Relaxed structures: BaSr2ZnSi2O8

Biaxial strain was applied to BaSr2ZnSi2O8 in the (11-20) plane. Positive strain is tensile. The atoms and the rest of the lattice relaxed, so that the only stress is the imposed one.

BaSr2ZnSi2O8 (P-3m1), relaxed in r2SCAN (our DFT code):
{"group": "P-3m1", "cell": {"a": 5.507, "c": 7.029}, "sites": [["Ba", "1a", 0, 0, 0], ["O", "2d", "1/3", "2/3", 0.0011], ["O", "6i", 0.1754, 0.3507, 0.6803], ["Si", "2d", "1/3", "2/3", 0.7735], ["Sr", "2d", "1/3", "2/3", 0.3397], ["Zn", "1b", 0, 0, 0.5]]}

BaSr2ZnSi2O8 (P-3m1), relaxed in TM (VASP):
{"group": "P-3m1", "cell": {"a": 5.5, "c": 7.045}, "sites": [["Ba", "1a", 0, 0, 0], ["O", "2d", "1/3", "2/3", 0.0047], ["O", "6i", 0.1746, 0.3492, 0.6814], ["Si", "2d", "1/3", "2/3", 0.7761], ["Sr", "2d", "1/3", "2/3", 0.3433], ["Zn", "1b", 0, 0, 0.5]]}

BaSr2ZnSi2O8 (P-3m1), -0.75% biaxial strain in the (11-20) plane, relaxed in r2SCAN (our DFT code):
{"group": "C2/m", "cell": {"a": 9.466, "b": 5.538, "c": 6.977, "beta": 90.0}, "sites": [["Ba", "2a", 0, 0, 0], ["O", "4i", 0.1683, 0.5, 0.9968], ["O", "4i", 0.1746, 0, 0.679], ["O", "8j", 0.0875, 0.2642, 0.319], ["Si", "4i", 0.167, 0.5, 0.2257], ["Sr", "4i", 0.1667, 0.5, 0.6586], ["Zn", "2c", 0, 0, 0.5]]}

BaSr2ZnSi2O8 (P-3m1), -0.75% biaxial strain in the (11-20) plane, relaxed in PBEsol (our DFT code):
{"group": "C2/m", "cell": {"a": 9.428, "b": 5.517, "c": 6.943, "beta": 90.0}, "sites": [["Ba", "2a", 0, 0, 0], ["O", "4i", 0.1686, 0.5, 0.9924], ["O", "4i", 0.1737, 0, 0.6799], ["O", "8j", 0.0868, 0.2627, 0.3179], ["Si", "4i", 0.1669, 0.5, 0.2233], ["Sr", "4i", 0.1667, 0.5, 0.6565], ["Zn", "2c", 0, 0, 0.5]]}

BaSr2ZnSi2O8 (P-3m1), -0.75% biaxial strain in the (11-20) plane, relaxed in TM (VASP):
{"group": "C2/m", "cell": {"a": 9.454, "b": 5.53, "c": 6.989, "beta": 90.0}, "sites": [["Ba", "2a", 0, 0, 0], ["O", "4i", 0.1682, 0.5, 0.9931], ["O", "4i", 0.174, 0, 0.6803], ["O", "8j", 0.087, 0.263, 0.318], ["Si", "4i", 0.1668, 0.5, 0.223], ["Sr", "4i", 0.1668, 0.5, 0.6549], ["Zn", "2c", 0, 0, 0.5]]}

BaSr2ZnSi2O8 (P-3m1), -1.5% biaxial strain in the (11-20) plane, relaxed in r2SCAN (our DFT code):
{"group": "C2/m", "cell": {"a": 9.395, "b": 5.572, "c": 6.924, "beta": 90.0}, "sites": [["Ba", "2a", 0, 0, 0], ["O", "4i", 0.1702, 0.5, 0.9948], ["O", "4i", 0.174, 0, 0.6776], ["O", "8j", 0.0871, 0.2655, 0.3182], ["Si", "4i", 0.1672, 0.5, 0.2249], ["Sr", "4i", 0.1668, 0.5, 0.6569], ["Zn", "2c", 0, 0, 0.5]]}

BaSr2ZnSi2O8 (P-3m1), -1.5% biaxial strain in the (11-20) plane, relaxed in PBEsol (our DFT code):
{"group": "C2/m", "cell": {"a": 9.356, "b": 5.552, "c": 6.891, "beta": 90.0}, "sites": [["Ba", "2a", 0, 0, 0], ["O", "4i", 0.1705, 0.5, 0.9904], ["O", "4i", 0.1732, 0, 0.6784], ["O", "8j", 0.0863, 0.264, 0.3171], ["Si", "4i", 0.167, 0.5, 0.2225], ["Sr", "4i", 0.1668, 0.5, 0.6547], ["Zn", "2c", 0, 0, 0.5]]}

BaSr2ZnSi2O8 (P-3m1), -1.5% biaxial strain in the (11-20) plane, relaxed in TM (VASP):
{"group": "C2/m", "cell": {"a": 9.382, "b": 5.561, "c": 6.936, "beta": 90.0}, "sites": [["Ba", "2a", 0, 0, 0], ["O", "4i", 0.1697, 0.5, 0.9911], ["O", "4i", 0.1735, 0, 0.6792], ["O", "8j", 0.0865, 0.2642, 0.3173], ["Si", "4i", 0.1668, 0.5, 0.2222], ["Sr", "4i", 0.1669, 0.5, 0.6533], ["Zn", "2c", 0, 0, 0.5]]}

BaSr2ZnSi2O8 (P-3m1), -2.25% biaxial strain in the (11-20) plane, relaxed in r2SCAN (our DFT code):
{"group": "C2/m", "cell": {"a": 9.323, "b": 5.607, "c": 6.871, "beta": 90.0}, "sites": [["Ba", "2a", 0, 0, 0], ["O", "4i", 0.1721, 0.5, 0.9928], ["O", "4i", 0.1734, 0, 0.6764], ["O", "8j", 0.0867, 0.2667, 0.3174], ["Si", "4i", 0.1673, 0.5, 0.2241], ["Sr", "4i", 0.1669, 0.5, 0.6553], ["Zn", "2c", 0, 0, 0.5]]}

BaSr2ZnSi2O8 (P-3m1), -2.25% biaxial strain in the (11-20) plane, relaxed in PBEsol (our DFT code):
{"group": "C2/m", "cell": {"a": 9.285, "b": 5.588, "c": 6.838, "beta": 90.0}, "sites": [["Ba", "2a", 0, 0, 0], ["O", "4i", 0.1725, 0.5, 0.9884], ["O", "4i", 0.1727, 0, 0.677], ["O", "8j", 0.0857, 0.2653, 0.3163], ["Si", "4i", 0.1671, 0.5, 0.2217], ["Sr", "4i", 0.1668, 0.5, 0.653], ["Zn", "2c", 0, 0, 0.5]]}

BaSr2ZnSi2O8 (P-3m1), -2.25% biaxial strain in the (11-20) plane, relaxed in TM (VASP):
{"group": "C2/m", "cell": {"a": 9.311, "b": 5.596, "c": 6.883, "beta": 90.0}, "sites": [["Ba", "2a", 0, 0, 0], ["O", "4i", 0.1711, 0.5, 0.9892], ["O", "4i", 0.173, 0, 0.6783], ["O", "8j", 0.0861, 0.2654, 0.3167], ["Si", "4i", 0.1668, 0.5, 0.2214], ["Sr", "4i", 0.1671, 0.5, 0.6517], ["Zn", "2c", 0, 0, 0.5]]}

BaSr2ZnSi2O8 (P-3m1), -2.25% biaxial strain in the (11-20) plane, other dimensions held, relaxed in r2SCAN (our DFT code):
{"group": "C2/m", "cell": {"a": 9.323, "b": 5.507, "c": 6.871, "beta": 90.0}, "sites": [["Ba", "2a", 0, 0, 0], ["O", "4i", 0.1694, 0.5, 0.9919], ["O", "4i", 0.1738, 0, 0.6787], ["O", "8j", 0.0867, 0.2641, 0.318], ["Si", "4i", 0.1669, 0.5, 0.2231], ["Sr", "4i", 0.1669, 0.5, 0.6544], ["Zn", "2c", 0, 0, 0.5]]}

BaSr2ZnSi2O8 (P-3m1), -2.25% biaxial strain in the (11-20) plane, other dimensions held, relaxed in PBEsol (our DFT code):
{"group": "C2/m", "cell": {"a": 9.285, "b": 5.484, "c": 6.838, "beta": 90.0}, "sites": [["Ba", "2a", 0, 0, 0], ["O", "4i", 0.1695, 0.5, 0.9874], ["O", "4i", 0.173, 0, 0.6797], ["O", "8j", 0.086, 0.2626, 0.3169], ["Si", "4i", 0.1667, 0.5, 0.2206], ["Sr", "4i", 0.1669, 0.5, 0.652], ["Zn", "2c", 0, 0, 0.5]]}

BaSr2ZnSi2O8 (P-3m1), -2.25% biaxial strain in the (11-20) plane, other dimensions held, relaxed in TM (VASP):
{"group": "C2/m", "cell": {"a": 9.311, "b": 5.499, "c": 6.883, "beta": 90.0}, "sites": [["Ba", "2a", 0, 0, 0], ["O", "4i", 0.1689, 0.5, 0.9882], ["O", "4i", 0.1733, 0, 0.6803], ["O", "8j", 0.0862, 0.2629, 0.317], ["Si", "4i", 0.1666, 0.5, 0.2203], ["Sr", "4i", 0.167, 0.5, 0.6508], ["Zn", "2c", 0, 0, 0.5]]}
